Computed properties of Co6IrGe4 (P3m1)

Co6IrGe4 was built from Co6NiGe4 (P3m1; itself made from Co7Ge4 by substitution) by replacing Ni by Ir.

The geometry is from PBEsol (our DFT code, 420 eV cutoff) under symmetry constraints. Single-point runs followed with MVS (VASP). Values from the hybrid HSE06 (our DFT code) and the machine-learned potential SevenNet-0 follow a separate relaxation.

Computing times, on virtual CPUs of a shared AMD EPYC server
Method | k-points | One run
PBEsol (our DFT code) | 9×9×3 | 1.9 min on 1 CPU
MVS (VASP) | 9×9×3 | not given
HSE06 (our DFT code) | 9×9×3 | 84 s on 16 CPUs
HSE12 (our DFT code) | 9×9×3 | 1.8 min on 16 CPUs
SevenNet-0 | n/a | under 1 s on 1 CPU
PBEsol+DMFT (w2dynamics) | 12×12×4 | not given
One run is the wall time to compute the 11-atom cell from scratch, at fixed geometry with those k-points, plus any analysis of its bands, orbitals and charges, which differs between methods. DMFT's k-points and times are for primitive cells, which can have fewer atoms, and one run covers its bands and all the iterations of its loop.

HSE06 tends to make a metal's bands too wide and its moments too large, so a GGA is often nearer to measurement. MVS is the meta-GGA “made very simple”, a forerunner of SCAN. The density of states is a broadened average over interpolated bands, and can be 20% or more from the value at the Fermi level itself. The spins were started parallel, and another order may lie lower.

Formation energy (eV/atom): PBEsol gives −0.100, SevenNet-0 gives −0.117
Spin moment per atom (μB): PBEsol gives 0.34, HSE06 gives 0.85, MVS gives 0.63
Volume per atom (Å³): PBEsol gives 12.54, SevenNet-0 gives 13.21
Bulk modulus (GPa): PBEsol gives 189
Density of states within 0.4 eV of E_F (states/eV per atom): PBEsol gives 1.12, HSE06 gives 0.30, MVS gives 1.02
Shear modulus (GPa): PBEsol gives 40
Debye temperature from elasticity (K): PBEsol gives 288

It has no band gap in PBEsol, and the states at the Fermi level are mainly Co d. It has none in HSE06 either. Dynamical mean-field theory (PBEsol+DMFT in w2dynamics; U = 7.3 eV and J = 0.88 eV on Co d) describes the paramagnet at 600 K. Such results depend on U and J. The paramagnet is a Fermi liquid. It has a mass enhancement of 1.7 and unscreened d moments of up to 0.8 μB.

At 0 K, PBEsol finds no imaginary vibration at the zone centre, though SevenNet-0 finds almost no stiffness against one strain.

The crystal is trigonal (P3m1). Its primitive cell in POSCAR format:
Co6IrGe4
1.0
3.9672 0 0
-1.9836 3.4357 0
0 0 10.1219
Co Ir Ge
6 1 4
Direct
0 0 0.8749
0 0 0.3773
0 0 0.106
0 0 0.6294
0.6667 0.3333 0.5117
0.3333 0.6667 0.7542
0.3333 0.6667 0.2201
0.6667 0.3333 0.7534
0.6667 0.3333 0.2813
0.3333 0.6667 0.9815
0.3333 0.6667 0.5101